Crystal record: Cu6SnWSe8 (F-43m)

The starting structure is a calculated one from the Open Quantum Materials Database.

The geometry is from r2SCAN (VASP, 500 eV cutoff) under symmetry constraints. Single-point runs followed with the hybrid HSE06 (VASP). Values from PBEsol (VASP) and the machine-learned potential PET-OMAD-S follow a separate relaxation.

Computing times, on virtual CPUs of a shared Intel Xeon server
Method | k-points | One run
r2SCAN (VASP) | 4×4×4 | not given
r2SCAN (GPAW) | 4×4×4 | 10 min on 8 CPUs
PBEsol (VASP) | 4×4×4 | not given
TPSSh (VASP) | 2×2×2 | not given
HSE06 (VASP) | 2×2×2 | not given
PET-OMAD-S | n/a | under 1 s on 1 CPU
One run is the wall time to compute the 16-atom cell from scratch, at fixed geometry with those k-points, plus any analysis of its bands, orbitals and charges, which differs between methods.

Spin-orbit coupling is left out of the properties listed below, though the crystal holds W.

The crystal is cubic (F-43m). Its primitive cell in extended XYZ format, in Å:
16
Lattice="0 5.6488 5.6488 5.6488 0 5.6488 5.6488 5.6488 0" pbc="T T T"
Cu 2.791 5.649 5.649
Cu 5.649 8.506 5.649
Cu 8.506 5.649 5.649
Cu 5.649 2.791 5.649
Cu 5.649 5.649 8.506
Cu 5.649 5.649 2.791
Se 4.31 4.31 4.31
Se 4.31 6.987 6.987
Se 6.987 6.987 4.31
Se 6.987 4.31 6.987
Se 9.914 9.914 9.914
Se 9.914 7.033 7.033
Se 7.033 7.033 9.914
Se 7.033 9.914 7.033
Sn 2.824 2.824 2.824
W 0 0 0

Sn has 4 Se at 2.57 Å.

Property | Method and value
Band gap (eV) | r2SCAN gives 0.39, HSE06 gives 1.12, PBEsol gives 0.04
Formation energy (eV/atom) | r2SCAN gives −0.379, PBEsol gives −0.281, PET-OMAD-S gives −0.286
Volume per atom (Å³) | r2SCAN gives 22.53, PBEsol gives 22.00, PET-OMAD-S gives 21.84
Bulk modulus (GPa) | PET-OMAD-S gives 53
Harmonic-mean electron mass (m_e) | r2SCAN gives 0.105
Harmonic-mean hole mass (m_e) | r2SCAN gives 0.27

In r2SCAN the gap is direct; the valence edge is mainly Cu d and Se p.

At 0 K, PET-OMAD-S finds no imaginary vibration at the zone centre.